Relaxed structures: SnGeSi4

Films of SnGeSi4 with (010) faces were cut to different thicknesses. Hydrogen caps every broken bond. Indices refer to the conventional cell of the ordered crystal (Imm2). The in-plane lattice was held at the bulk's, and all atoms relaxed.

SnGeSi4 (Imm2), relaxed in r2SCAN (VASP):
{"group": "Imm2", "cell": {"a": 3.985, "b": 11.992, "c": 5.67}, "sites": [["Ge", "2a", 0, 0, 0.4656], ["Si", "4d", 0, 0.1715, 0.2477], ["Si", "4d", 0, 0.3214, 0.5161], ["Sn", "2b", 0, 0.5, 0.2569]]}

SnGeSi4 (Imm2), relaxed in PBEsol (VASP):
{"group": "Imm2", "cell": {"a": 3.98, "b": 11.969, "c": 5.659}, "sites": [["Ge", "2a", 0, 0, 0.4656], ["Si", "4d", 0, 0.1715, 0.2474], ["Si", "4d", 0, 0.3214, 0.5162], ["Sn", "2b", 0, 0.5, 0.2572]]}

The (010) surface of SnGeSi4 (Imm2), 6.0 Å film, hydrogen-capped, relaxed in r2SCAN (VASP):
10
Lattice="3.9849 0 0 0 5.6695 0 0 0 19.5197" pbc="T T F"
H 0 2.041 6.446
H 1.992 5.202 6.63
Si 0 2.916 7.655
Si 1.992 4.198 7.736
Sn 0 1.417 9.76
Ge 1.992 5.451 9.76
Si 1.992 4.198 11.784
Si 0 2.916 11.864
H 1.992 5.202 12.89
H 0 2.041 13.074

The (010) surface of SnGeSi4 (Imm2), 6.0 Å film, hydrogen-capped, relaxed in PBEsol (VASP):
10
Lattice="3.9801 0 0 0 5.6592 0 0 0 19.5197" pbc="T T F"
H 0 2.019 6.441
H 1.99 5.208 6.622
Si 0 2.909 7.659
Si 1.99 4.192 7.737
Sn 0 1.418 9.76
Ge 1.99 5.443 9.76
Si 1.99 4.192 11.783
Si 0 2.909 11.861
H 1.99 5.208 12.898
H 0 2.019 13.078

The (010) surface of SnGeSi4 (Imm2), 12.0 Å film, hydrogen-capped, relaxed in r2SCAN (VASP):
16
Lattice="3.9849 0 0 0 5.6695 0 0 0 25.511" pbc="T T F"
H 0 2.061 6.432
H 1.992 5.221 6.639
Si 0 2.929 7.646
Si 1.992 4.21 7.739
Sn 0 1.43 9.754
Ge 1.992 5.456 9.775
Si 1.992 4.215 11.819
Si 0 2.9 11.892
Si 1.992 0.065 13.619
Si 0 1.38 13.692
Ge 0 2.621 15.737
Sn 1.992 4.265 15.757
Si 0 1.375 17.772
Si 1.992 0.095 17.865
H 0 2.386 18.872
H 1.992 4.896 19.079

The (010) surface of SnGeSi4 (Imm2), 12.0 Å film, hydrogen-capped, relaxed in PBEsol (VASP):
16
Lattice="3.9801 0 0 0 5.6592 0 0 0 25.511" pbc="T T F"
H 0 2.035 6.436
H 1.99 5.224 6.631
Si 0 2.921 7.657
Si 1.99 4.203 7.743
Sn 0 1.432 9.764
Ge 1.99 5.449 9.777
Si 1.99 4.209 11.818
Si 0 2.898 11.896
Si 1.99 0.069 13.615
Si 0 1.379 13.693
Ge 0 2.619 15.734
Sn 1.99 4.261 15.747
Si 0 1.373 17.768
Si 1.99 0.091 17.854
H 0 2.394 18.88
H 1.99 4.865 19.075

The (010) surface of SnGeSi4 (Imm2), 18.0 Å film, hydrogen-capped, relaxed in r2SCAN (VASP):
22
Lattice="3.9849 0 0 0 5.6695 0 0 0 31.5024" pbc="T T F"
H 0 2.064 6.429
H 1.992 5.225 6.629
Si 0 2.935 7.641
Si 1.992 4.216 7.731
Sn 0 1.437 9.75
Ge 1.992 5.463 9.765
Si 1.992 4.222 11.812
Si 0 2.907 11.89
Si 1.992 0.074 13.609
Si 0 1.388 13.692
Ge 0 2.623 15.751
Sn 1.992 4.275 15.751
Si 0 1.388 17.81
Si 1.992 0.074 17.893
Si 0 2.907 19.612
Si 1.992 4.222 19.691
Ge 1.992 5.463 21.737
Sn 0 1.437 21.753
Si 1.992 4.216 23.772
Si 0 2.935 23.861
H 1.992 5.225 24.874
H 0 2.064 25.073

The (010) surface of SnGeSi4 (Imm2), 18.0 Å film, hydrogen-capped, relaxed in PBEsol (VASP):
22
Lattice="3.9801 0 0 0 5.6592 0 0 0 31.5024" pbc="T T F"
H 0 2.039 6.444
H 1.99 5.228 6.634
Si 0 2.926 7.663
Si 1.99 4.209 7.748
Sn 0 1.438 9.771
Ge 1.99 5.454 9.781
Si 1.99 4.214 11.822
Si 0 2.905 11.903
Si 1.99 0.077 13.615
Si 0 1.385 13.699
Ge 0 2.621 15.751
Sn 1.99 4.27 15.751
Si 0 1.385 17.803
Si 1.99 0.077 17.887
Si 0 2.905 19.599
Si 1.99 4.214 19.68
Sn 0 1.438 21.731
Ge 1.99 5.454 21.721
Si 0 2.926 23.839
Si 1.99 4.209 23.755
H 1.99 5.228 24.868
H 0 2.039 25.059
